Trigonal TlAgMnSnBr6 from first principles

This crystal was built from Tl2MnSnBr6 (R-3) by replacing 50% of the Tl by Ag in an ordered pattern.

Structure relaxed by PBEsol in the program VASP. Relaxed separately: the hybrid HSE06 (VASP) and the machine-learned potential PET-OMat-S.

Computing times, on virtual CPUs of a shared Intel Xeon server
Method | k-points | One run
PBEsol (VASP) | 4×4×4 | not given
r2SCAN (VASP) | 4×4×4 | not given
MS0 (VASP) | 4×4×4 | not given
DD-r2SCANH (VASP) | 2×2×2 | not given
HSE06 (VASP) | 2×2×2 | not given
PET-OMat-S | n/a | under 1 s on 1 CPU
PBEsol+DMFT (w2dynamics) | 6×6×6 | 11 min on 8 CPUs
One run is the wall time to compute the 10-atom cell from scratch, at fixed geometry with those k-points, plus any analysis of its bands, orbitals and charges, which differs between methods. One run of DD-r2SCANH (VASP) leaves out the run for its permittivity. Semilocal runs correct the energies, forces and stresses of HSE06 (VASP) for a coarse k-mesh, and a single run's time leaves them out. DMFT's k-points and times are for primitive cells, which can have fewer atoms, and one run covers its bands and all the iterations of its loop.

Spin-orbit coupling is left out of the properties listed below, though the crystal holds Tl. The formation energy's elemental references include the Br2 molecule and antiferromagnetic fcc Mn. The HSE06 k-mesh is coarse, which can put its gap about 0.05 eV off. The spins were started parallel, and another order may lie lower.

Trigonal, R3 (No. 146, hexagonal axes), with a = 7.395 Å, c = 18.887 Å
Mn 3a (0, 0, 0.0028)
Br 9b (0.4299, 0.0209, 0.2484), 9b (0.2981, 0.2946, 0.0808)
Sn 3a (0, 0, 0.4922)
Ag 3a (0, 0, 0.8035)
Tl 3a (0, 0, 0.2140)

Property | PBEsol | HSE06 | PET-OMat-S
Band gap (eV) | 1.44 | 3.08 | n/a
Formation energy (eV/atom) | −0.745 | −0.928 | −0.818
Spin moment per atom (μB) | 0.50 | 0.50 | n/a
Volume per atom (Å³) | 29.81 | 31.90 | 32.09

In PBEsol the valence edge is mainly Br p and Mn d; the conduction edge is mainly Mn d. Dynamical mean-field theory (PBEsol+DMFT in w2dynamics; U = 6.8 eV and J = 0.76 eV on Mn d; a static U of 3 eV on Br p) describes the paramagnet at 600 K. Such results depend on U and J, and a gap is typically 0.6 eV off. The paramagnet is an insulator, whose states are 15% Mn d just below the gap and 1% just above. It has a gap of about 2.8 eV and unscreened d moments of up to 4.8 μB.

At 0 K, PET-OMat-S finds no imaginary vibration in a supercell of 80 atoms. Its PBEsol energy of mixing from Tl2MnSnBr6 and Ag2MnSnBr6 in the R-3 structure is +21 meV/atom.